Relaxed structures: Zr6CN2

One point defect at a time was put into Zr6CN2: N vacancy; Zr vacancy; C interstitial. The perfect cell has 27 atoms. Its lattice was held, and the atoms relaxed.

Zr6CN2 (P-31m), relaxed in r2SCAN+D3(BJ):
{"group": "P-31m", "cell": {"a": 5.682, "c": 5.3}, "sites": [["C", "1a", 0, 0, 0], ["N", "2c", "1/3", "2/3", 0], ["Zr", "6k", 0, 0.3353, 0.2404]]}

A neutral N vacancy in Zr6CN2 (P-31m), 27-atom cell, relaxed in r2SCAN:
{"group": "R32", "cell": {"a": 9.895, "c": 15.965}, "sites": [["C", "9e", 0, 0.6672, 0.5], ["N", "6c", 0, 0, 0.1674], ["N", "9e", 0, 0.3338, 0.5], ["Zr", "18f", 0.1045, 0.5508, 0.0839], ["Zr", "18f", 0.1103, 0.2214, 0.7539], ["Zr", "18f", 0.1105, 0.2228, 0.0881]]}

A neutral N vacancy in Zr6CN2 (P-31m), 27-atom cell, relaxed in PBEsol:
{"group": "R32", "cell": {"a": 9.779, "c": 15.844}, "sites": [["C", "9e", 0, 0.6678, 0.5], ["N", "6c", 0, 0, 0.1674], ["N", "9e", 0, 0.3335, 0.5], ["Zr", "18f", 0.1048, 0.5507, 0.0836], ["Zr", "18f", 0.1101, 0.2225, 0.0878], ["Zr", "18f", 0.1104, 0.2214, 0.754]]}

A neutral N vacancy in Zr6CN2 (P-31m), 27-atom cell, relaxed in r2SCAN+D3(BJ):
{"group": "R32", "cell": {"a": 9.841, "c": 15.899}, "sites": [["C", "9e", 0, 0.6673, 0.5], ["N", "6c", 0, 0, 0.1675], ["N", "9e", 0, 0.3338, 0.5], ["Zr", "18f", 0.105, 0.551, 0.0835], ["Zr", "18f", 0.1103, 0.2215, 0.7534], ["Zr", "18f", 0.1103, 0.2227, 0.0875]]}

A neutral Zr vacancy in Zr6CN2 (P-31m), 27-atom cell, relaxed in r2SCAN:
26
Lattice="5.7127 0 5.3217 -2.8564 4.9474 5.3217 -2.8564 -4.9474 5.3217" pbc="T T T"
Zr 0.969 -1.634 4.027
Zr 0.969 1.634 4.027
Zr -1.875 -3.334 4.121
Zr -1.949 0 4.063
Zr 3.797 0 4.054
Zr -1.875 3.334 4.121
N 0.069 -3.181 5.23
N 0.069 3.181 5.23
C -0.006 0 5.309
C 5.622 0 5.286
N -2.834 -1.688 5.36
N -2.834 1.688 5.36
Zr -0.911 -1.653 6.57
Zr 1.908 0 6.556
Zr -0.911 1.653 6.57
Zr 0.97 -1.641 9.383
Zr 0.97 1.641 9.383
Zr -1.98 0 9.451
N 0.002 -3.296 10.643
N 0.002 3.296 10.643
C -0.06 0 10.685
Zr 1.865 -3.312 11.909
Zr -0.977 -1.711 11.896
Zr 1.909 0 11.946
Zr -0.977 1.711 11.896
Zr 1.865 3.312 11.909

A neutral Zr vacancy in Zr6CN2 (P-31m), 27-atom cell, relaxed in PBEsol:
26
Lattice="5.6459 0 5.2813 -2.8229 4.8895 5.2813 -2.8229 -4.8895 5.2813" pbc="T T T"
Zr 0.965 -1.605 3.991
Zr -1.924 0 4.039
Zr 3.741 0 4.019
Zr 0.965 1.605 3.991
Zr -1.852 -3.288 4.083
Zr -1.852 3.288 4.083
N 0.062 -3.154 5.193
C 5.569 0 5.247
N 0.062 3.154 5.193
N -2.807 -1.66 5.317
C -0.004 0 5.271
N -2.807 1.66 5.317
Zr -0.907 -1.648 6.519
Zr 1.888 0 6.52
Zr -0.907 1.648 6.519
Zr 0.956 -1.623 9.325
Zr 0.956 1.623 9.325
Zr -1.95 0 9.371
N 0.001 -3.26 10.561
C -0.048 0 10.603
N 0.001 3.26 10.561
Zr 1.854 -3.277 11.818
Zr -0.978 -1.682 11.804
Zr -0.978 1.682 11.804
Zr 1.854 3.277 11.818
Zr 1.891 0 11.853

A neutral Zr vacancy in Zr6CN2 (P-31m), 27-atom cell, relaxed in r2SCAN+D3(BJ):
26
Lattice="5.682 0 5.2996 -2.841 4.9207 5.2996 -2.841 -4.9207 5.2996" pbc="T T T"
Zr 0.965 -1.623 4.002
Zr -1.939 0 4.04
Zr 3.775 0 4.03
Zr 0.965 1.623 4.002
Zr -1.866 -3.312 4.094
Zr -1.866 3.312 4.094
N 0.068 -3.167 5.209
N 0.068 3.167 5.209
N -2.819 -1.679 5.338
C -0.007 0 5.29
C 5.598 0 5.269
N -2.819 1.679 5.338
Zr 1.897 0 6.541
Zr -0.908 -1.649 6.551
Zr -0.908 1.649 6.551
Zr 0.966 -1.634 9.338
Zr 0.966 1.634 9.338
Zr -1.965 0 9.4
N 0.001 -3.279 10.599
C -0.06 0 10.64
N 0.001 3.279 10.599
Zr 1.856 -3.296 11.868
Zr -0.975 -1.7 11.854
Zr 1.9 0 11.902
Zr -0.975 1.7 11.854
Zr 1.856 3.296 11.868

A neutral C interstitial in Zr6CN2 (P-31m), 27-atom cell, relaxed in r2SCAN:
{"group": "R-3m", "cell": {"a": 9.895, "c": 15.965}, "sites": [["C", "3a", 0, 0, 0], ["C", "3b", 0, 0, 0.5], ["C", "6c", 0, 0, 0.3263], ["N", "18f", 0, 0.3342, 0], ["Zr", "18h", 0.1078, 0.5539, 0.5875], ["Zr", "18h", 0.109, 0.218, 0.5864], ["Zr", "18h", 0.1101, 0.555, 0.9205]]}

A neutral C interstitial in Zr6CN2 (P-31m), 27-atom cell, relaxed in PBEsol:
{"group": "R-3m", "cell": {"a": 9.779, "c": 15.844}, "sites": [["C", "3a", 0, 0, 0], ["C", "3b", 0, 0, 0.5], ["C", "6c", 0, 0, 0.3266], ["N", "18f", 0, 0.3344, 0], ["Zr", "18h", 0.1082, 0.5541, 0.5876], ["Zr", "18h", 0.1093, 0.2186, 0.5868], ["Zr", "18h", 0.1093, 0.5547, 0.9201]]}

A neutral C interstitial in Zr6CN2 (P-31m), 27-atom cell, relaxed in r2SCAN+D3(BJ):
{"group": "R-3m", "cell": {"a": 9.841, "c": 15.899}, "sites": [["C", "3a", 0, 0, 0], ["C", "3b", 0, 0, 0.5], ["C", "6c", 0, 0, 0.3263], ["N", "18f", 0, 0.3341, 0], ["Zr", "18h", 0.1079, 0.554, 0.5871], ["Zr", "18h", 0.1093, 0.2185, 0.5863], ["Zr", "18h", 0.1099, 0.555, 0.92]]}
